Relaxed structures: TiCrCo2

One point defect at a time was put into TiCrCo2: Ti vacancy; Co-on-Ti antisite. The perfect cell has 32 atoms. Its lattice was held, and the atoms relaxed.

TiCrCo2 (P4/mmm), spin-polarized, relaxed in r2SCAN+rVV10 (doubtful):
{"group": "P4/mmm", "cell": {"a": 4.074, "c": 2.962}, "sites": [["Co", "2e", 0, 0.5, 0.5], ["Cr", "1c", 0.5, 0.5, 0], ["Ti", "1a", 0, 0, 0]]}

A neutral Ti vacancy in TiCrCo2 (P4/mmm), 32-atom cell, spin-polarized, relaxed in r2SCAN (doubtful):
{"group": "I4/mmm", "cell": {"a": 8.174, "c": 11.885}, "sites": [["Co", "16n", 0, 0.2471, 0.3751], ["Co", "16n", 0, 0.2536, 0.1249], ["Cr", "8f", 0.25, 0.25, 0.25], ["Cr", "8h", 0.2463, 0.2463, 0], ["Ti", "2b", 0, 0, 0.5], ["Ti", "4c", 0, 0.5, 0], ["Ti", "4d", 0, 0.5, 0.25], ["Ti", "4e", 0, 0, 0.24]]}

A neutral Ti vacancy in TiCrCo2 (P4/mmm), 32-atom cell, spin-polarized, relaxed in PBEsol:
{"group": "I4/mmm", "cell": {"a": 8.037, "c": 11.824}, "sites": [["Co", "16n", 0, 0.2465, 0.3761], ["Co", "16n", 0, 0.2511, 0.1214], ["Cr", "8f", 0.25, 0.25, 0.25], ["Cr", "8h", 0.2448, 0.2448, 0], ["Ti", "2b", 0, 0, 0.5], ["Ti", "4c", 0, 0.5, 0], ["Ti", "4d", 0, 0.5, 0.25], ["Ti", "4e", 0, 0, 0.2413]]}

A neutral Ti vacancy in TiCrCo2 (P4/mmm), 32-atom cell, spin-polarized, relaxed in r2SCAN+rVV10 (doubtful):
{"group": "I4/mmm", "cell": {"a": 8.148, "c": 11.848}, "sites": [["Co", "16n", 0, 0.2471, 0.3752], ["Co", "16n", 0, 0.2533, 0.1245], ["Cr", "8f", 0.25, 0.25, 0.25], ["Cr", "8h", 0.2461, 0.2461, 0], ["Ti", "2b", 0, 0, 0.5], ["Ti", "4c", 0, 0.5, 0], ["Ti", "4d", 0, 0.5, 0.25], ["Ti", "4e", 0, 0, 0.2399]]}

A neutral Co-on-Ti antisite in TiCrCo2 (P4/mmm), 32-atom cell, spin-polarized, relaxed in r2SCAN (doubtful):
{"group": "I4/mmm", "cell": {"a": 8.174, "c": 11.885}, "sites": [["Co", "2a", 0, 0, 0], ["Co", "16n", 0, 0.2461, 0.1212], ["Co", "16n", 0, 0.2496, 0.3747], ["Cr", "8f", 0.25, 0.25, 0.25], ["Cr", "8h", 0.2495, 0.2495, 0.5], ["Ti", "2b", 0, 0, 0.5], ["Ti", "4c", 0, 0.5, 0], ["Ti", "4d", 0, 0.5, 0.25], ["Ti", "4e", 0, 0, 0.2476]]}

A neutral Co-on-Ti antisite in TiCrCo2 (P4/mmm), 32-atom cell, spin-polarized, relaxed in PBEsol:
{"group": "I4/mmm", "cell": {"a": 8.037, "c": 11.824}, "sites": [["Co", "2a", 0, 0, 0], ["Co", "16n", 0, 0.248, 0.3757], ["Co", "16n", 0, 0.2506, 0.1227], ["Cr", "8f", 0.25, 0.25, 0.25], ["Cr", "8h", 0.2459, 0.2459, 0], ["Ti", "2b", 0, 0, 0.5], ["Ti", "4c", 0, 0.5, 0], ["Ti", "4d", 0, 0.5, 0.25], ["Ti", "4e", 0, 0, 0.2435]]}

A neutral Co-on-Ti antisite in TiCrCo2 (P4/mmm), 32-atom cell, spin-polarized, relaxed in r2SCAN+rVV10 (doubtful):
{"group": "I4/mmm", "cell": {"a": 8.148, "c": 11.848}, "sites": [["Co", "2a", 0, 0, 0], ["Co", "16n", 0, 0.2461, 0.1213], ["Co", "16n", 0, 0.2496, 0.3747], ["Cr", "8f", 0.25, 0.25, 0.25], ["Cr", "8h", 0.2496, 0.2496, 0.5], ["Ti", "2b", 0, 0, 0.5], ["Ti", "4c", 0, 0.5, 0], ["Ti", "4d", 0, 0.5, 0.25], ["Ti", "4e", 0, 0, 0.2476]]}
